Relaxed structures: CaGeO3

In CaGeO3, one Ge atom in 6 (site 3 of 3) was replaced by Fe or Pb. All runs used one cell of 30 atoms, in which the atoms and the lattice relaxed.

CaGeO3 (P-1), relaxed in r2SCAN+rVV10:
{"group": "P-1", "cell": {"a": 7.274, "b": 7.516, "c": 8.096, "alpha": 103.5, "beta": 94.41, "gamma": 90.12}, "sites": [["Ca", "2i", 0.0297, 0.2546, 0.0138], ["Ca", "2i", 0.259, 0.9268, 0.7094], ["Ca", "2i", 0.262, 0.425, 0.7072], ["Ge", "2i", 0.2208, 0.557, 0.323], ["Ge", "2i", 0.2255, 0.1055, 0.318], ["Ge", "2i", 0.4474, 0.7731, 0.0925], ["O", "2i", 0.0254, 0.5735, 0.1914], ["O", "2i", 0.0283, 0.0234, 0.1874], ["O", "2i", 0.2214, 0.6385, 0.5394], ["O", "2i", 0.2315, 0.1245, 0.5325], ["O", "2i", 0.261, 0.3208, 0.2729], ["O", "2i", 0.2896, 0.7238, 0.9175], ["O", "2i", 0.3151, 0.2308, 0.9058], ["O", "2i", 0.4186, 0.6315, 0.2399], ["O", "2i", 0.4219, 0.9979, 0.2225]]}

Fe substituting for Ge (site 3 of 3) in CaGeO3 (P-1), 1 in 6, spin-polarized, relaxed in HSE06:
30
Lattice="7.3231 -0.0004 0.0227 -0.0151 7.5979 -0.0077 -0.6041 -1.9086 7.8633" pbc="T T T"
Ca 0.184 1.904 0.093
O 5.126 1.93 0.655
Fe 3.27 5.701 0.66
O 4.966 5.691 0.861
O 0.083 -0.18 1.495
O 0.07 4.003 1.533
O 2.976 -0.404 1.696
O 2.946 4.266 1.779
O 1.657 1.912 2.102
Ca 5.203 3.797 2.326
Ca 5.228 -0.004 2.362
Ge 1.483 0.198 2.449
Ge 1.462 3.612 2.494
O 5.34 1.892 3.684
O 5.3 5.716 3.726
O 1.426 -0.059 4.138
O 1.405 3.817 4.202
Ge 5.26 2.094 5.383
Ge 5.235 5.475 5.41
Ca 1.471 1.852 5.528
Ca 1.449 5.716 5.52
O 4.985 3.776 5.826
O 3.765 -1.455 6.139
O 3.781 1.371 6.05
O 6.633 1.694 6.359
O 6.612 5.868 6.386
O 1.746 0.01 7.085
Ge 3.47 -0.012 7.158
O 1.501 3.766 7.257
Ca 6.541 3.789 7.822

Fe substituting for Ge (site 3 of 3) in CaGeO3 (P-1), 1 in 6, spin-polarized, relaxed in PBEsol:
30
Lattice="7.2994 0.0003 0.0395 -0.0143 7.5665 -0.0069 -0.5841 -1.8999 7.8133" pbc="T T T"
Ca 0.179 1.9 0.111
Fe 3.271 5.678 0.639
O 5.118 1.929 0.698
O 4.976 5.665 0.861
O 0.07 -0.187 1.473
O 0.053 3.991 1.508
O 2.988 -0.386 1.661
O 2.952 4.255 1.773
O 1.67 1.906 2.068
Ca 5.209 -0.004 2.341
Ca 5.183 3.791 2.32
Ge 1.476 0.186 2.439
Ge 1.447 3.608 2.487
O 5.36 1.882 3.644
O 5.287 5.703 3.694
O 1.437 -0.07 4.138
O 1.393 3.806 4.205
Ge 5.275 2.074 5.355
Ge 5.237 5.462 5.389
Ca 1.488 1.847 5.507
Ca 1.461 5.686 5.517
O 4.987 3.758 5.826
O 3.769 1.367 6.011
O 3.743 -1.474 6.134
O 6.646 1.675 6.352
O 6.617 5.861 6.38
O 1.731 0.021 7.054
Ge 3.465 -0.01 7.148
O 1.502 3.745 7.189
Ca 6.539 3.771 7.773

Fe substituting for Ge (site 3 of 3) in CaGeO3 (P-1), 1 in 6, spin-polarized, relaxed in r2SCAN:
30
Lattice="7.3094 0.0019 0.049 -0.0127 7.5761 -0.0064 -0.5753 -1.9019 7.8288" pbc="T T T"
Ca 0.176 1.904 0.113
Fe 3.281 5.685 0.635
O 5.112 1.937 0.7
O 4.985 5.67 0.862
O 0.088 -0.184 1.483
O 0.069 3.991 1.519
O 2.985 -0.387 1.657
O 2.95 4.26 1.774
O 1.674 1.907 2.113
Ca 5.193 3.797 2.345
Ca 5.219 0.002 2.355
Ge 1.49 0.187 2.441
Ge 1.46 3.611 2.489
O 5.368 1.881 3.678
O 5.287 5.721 3.728
O 1.457 -0.08 4.131
O 1.403 3.818 4.199
Ge 5.281 2.082 5.38
Ge 5.243 5.47 5.415
Ca 1.499 1.849 5.505
Ca 1.475 5.69 5.53
O 4.99 3.765 5.814
O 3.794 1.363 6.041
O 3.767 -1.467 6.169
O 6.651 1.689 6.366
O 6.62 5.862 6.396
O 1.751 0.025 7.083
Ge 3.477 -0.006 7.17
O 1.528 3.749 7.193
Ca 6.562 3.777 7.795

Fe substituting for Ge (site 3 of 3) in CaGeO3 (P-1), 1 in 6, spin-polarized, relaxed in r2SCAN+rVV10:
30
Lattice="7.2831 0.0028 0.0758 -0.0117 7.5467 -0.007 -0.5444 -1.8952 7.7888" pbc="T T T"
Ca 0.164 1.902 0.127
Fe 3.288 5.661 0.612
O 5.087 1.943 0.737
O 4.986 5.642 0.866
O 0.095 -0.188 1.472
O 0.068 3.978 1.511
O 2.989 -0.368 1.611
O 2.946 4.254 1.767
O 1.684 1.902 2.124
Ca 5.202 0.004 2.354
Ge 1.5 0.179 2.425
Ca 5.174 3.789 2.365
Ge 1.457 3.606 2.482
O 5.384 1.867 3.672
O 5.262 5.718 3.733
O 1.492 -0.101 4.112
O 1.4 3.813 4.189
Ge 5.29 2.065 5.372
Ge 5.238 5.454 5.418
Ca 1.524 1.837 5.47
Ca 1.496 5.665 5.522
O 4.985 3.746 5.797
O 3.803 1.346 6.025
O 3.764 -1.48 6.198
O 6.657 1.68 6.363
O 6.616 5.843 6.396
O 1.753 0.037 7.069
O 1.559 3.722 7.138
Ge 3.476 -0.004 7.175
Ca 6.576 3.757 7.77

Pb substituting for Ge (site 3 of 3) in CaGeO3 (P-1), 1 in 6, relaxed in HSE06:
30
Lattice="7.39 -0.0076 0.0978 -0.0227 7.6047 -0.0064 -0.5267 -1.9079 7.9699" pbc="T T T"
Ca 0.167 1.908 0.111
Pb 3.427 5.731 0.428
O 5.147 1.956 0.711
O 5.287 5.708 1.043
O 0.174 -0.22 1.519
O 0.134 4.025 1.519
O 3.09 -0.336 1.837
O 3.029 4.229 1.879
O 1.6 1.918 2.139
Ca 5.377 -0.042 2.545
Ge 1.549 0.206 2.497
Ge 1.503 3.626 2.519
Ca 5.321 3.809 2.463
O 5.418 1.905 3.851
O 5.345 5.697 3.938
O 1.434 -0.046 4.19
O 1.376 3.834 4.222
Ca 1.493 1.842 5.535
Ca 1.455 5.736 5.533
Ge 5.34 2.085 5.556
Ge 5.291 5.455 5.623
O 5.006 3.755 6.057
O 3.849 1.36 6.213
O 3.817 -1.516 6.387
O 6.73 1.68 6.505
O 6.69 5.863 6.56
O 1.513 3.778 7.014
O 1.806 0.018 7.21
Ge 3.529 -0.012 7.345
Ca 6.736 3.782 7.978

Pb substituting for Ge (site 3 of 3) in CaGeO3 (P-1), 1 in 6, relaxed in PBEsol:
30
Lattice="7.3591 -0.0114 0.167 -0.0268 7.5685 0.0071 -0.4478 -1.8842 7.8945" pbc="T T T"
Ca 0.141 1.904 0.145
Pb 3.51 5.73 0.334
O 5.119 1.948 0.83
O 5.321 5.694 1.121
O 0.177 -0.227 1.498
O 0.109 4.018 1.505
O 3.137 -0.278 1.744
O 3.048 4.228 1.829
O 1.585 1.924 2.098
Ge 1.584 0.2 2.451
Ge 1.512 3.643 2.489
Ca 5.283 3.812 2.507
Ca 5.356 -0.028 2.565
O 5.431 1.907 3.866
O 5.29 5.687 3.98
O 1.531 -0.052 4.159
O 1.414 3.838 4.206
Ca 1.568 1.832 5.484
Ca 1.51 5.721 5.51
Ge 5.384 2.058 5.583
Ge 5.307 5.434 5.674
O 5.004 3.723 6.139
O 3.875 1.331 6.233
O 6.792 1.671 6.528
O 3.792 5.998 6.498
O 6.728 5.846 6.593
O 1.591 3.758 6.907
O 1.812 0.026 7.167
Ge 3.534 -0.018 7.413
Ca 6.824 3.768 7.973

Pb substituting for Ge (site 3 of 3) in CaGeO3 (P-1), 1 in 6, relaxed in r2SCAN:
30
Lattice="7.3735 -0.0089 0.159 -0.0242 7.5817 0.003 -0.4584 -1.892 7.9171" pbc="T T T"
Ca 0.146 1.907 0.142
Pb 3.502 5.728 0.348
O 5.122 1.955 0.808
O 5.319 5.699 1.102
O 0.188 -0.221 1.507
O 0.125 4.015 1.512
O 3.123 -0.295 1.756
O 3.04 4.233 1.841
O 1.603 1.922 2.144
Ge 1.586 0.199 2.459
Ge 1.517 3.64 2.495
Ca 5.295 3.813 2.51
Ca 5.362 -0.025 2.565
O 5.437 1.906 3.882
O 5.302 5.7 3.989
O 1.523 -0.063 4.159
O 1.405 3.848 4.203
Ca 1.562 1.834 5.487
Ca 1.509 5.726 5.522
Ge 5.382 2.068 5.591
Ge 5.309 5.443 5.676
O 5.011 3.734 6.11
O 3.89 1.336 6.244
O 6.784 1.679 6.529
O 3.811 6.03 6.488
O 6.723 5.852 6.592
O 1.591 3.76 6.937
O 1.827 0.029 7.197
Ge 3.545 -0.014 7.406
Ca 6.825 3.772 7.985

Pb substituting for Ge (site 3 of 3) in CaGeO3 (P-1), 1 in 6, relaxed in r2SCAN+rVV10:
30
Lattice="7.3436 -0.0076 0.1893 -0.0229 7.5497 0.0048 -0.4234 -1.8821 7.8751" pbc="T T T"
Ca 0.133 1.903 0.159
Pb 3.526 5.702 0.316
O 5.094 1.955 0.853
O 5.317 5.674 1.117
O 0.194 -0.219 1.497
O 0.121 3.995 1.504
O 3.128 -0.272 1.701
O 3.034 4.23 1.83
O 1.614 1.918 2.157
Ge 1.601 0.192 2.438
Ge 1.516 3.638 2.487
Ca 5.267 3.807 2.529
Ca 5.337 -0.018 2.564
O 5.435 1.897 3.882
O 5.272 5.692 3.998
O 1.565 -0.08 4.136
O 1.399 3.844 4.193
Ca 1.591 1.822 5.449
Ca 1.537 5.704 5.51
Ge 5.389 2.051 5.59
Ge 5.308 5.426 5.68
O 5 3.716 6.105
O 3.9 1.32 6.247
O 6.791 1.672 6.527
O 3.815 5.989 6.517
O 6.722 5.832 6.594
O 1.63 3.732 6.889
O 1.831 0.035 7.18
Ge 3.542 -0.016 7.422
Ca 6.851 3.755 7.969
